Relaxed structures: Zn5S4Te

In Zn5S4Te, every Zn atom was replaced by Mg, Cu or Cd. Each began in the structure of Zn5S4Te, and the atoms and the lattice relaxed within its symmetry.

Zn5S4Te (R3m), relaxed in PBE (CP2K):
{"group": "R3m", "cell": {"a": 3.962, "c": 48.62}, "sites": [["S", "3a", 0, 0, 0.0516], ["S", "3a", 0, 0, 0.4486], ["S", "3a", 0, 0, 0.6546], ["S", "3a", 0, 0, 0.8456], ["Te", "3a", 0, 0, 0.249], ["Zn", "3a", 0, 0, 0.003], ["Zn", "3a", 0, 0, 0.194], ["Zn", "3a", 0, 0, 0.4], ["Zn", "3a", 0, 0, 0.6066], ["Zn", "3a", 0, 0, 0.797]]}

Cd5S4Te (R3m), relaxed in PBE (CP2K):
{"group": "R3m", "cell": {"a": 4.308, "c": 53.012}, "sites": [["Cd", "3a", 0, 0, 0.0028], ["Cd", "3a", 0, 0, 0.1945], ["Cd", "3a", 0, 0, 0.4], ["Cd", "3a", 0, 0, 0.606], ["Cd", "3a", 0, 0, 0.7972], ["S", "3a", 0, 0, 0.0516], ["S", "3a", 0, 0, 0.4488], ["S", "3a", 0, 0, 0.6543], ["S", "3a", 0, 0, 0.8461], ["Te", "3a", 0, 0, 0.2487]]}
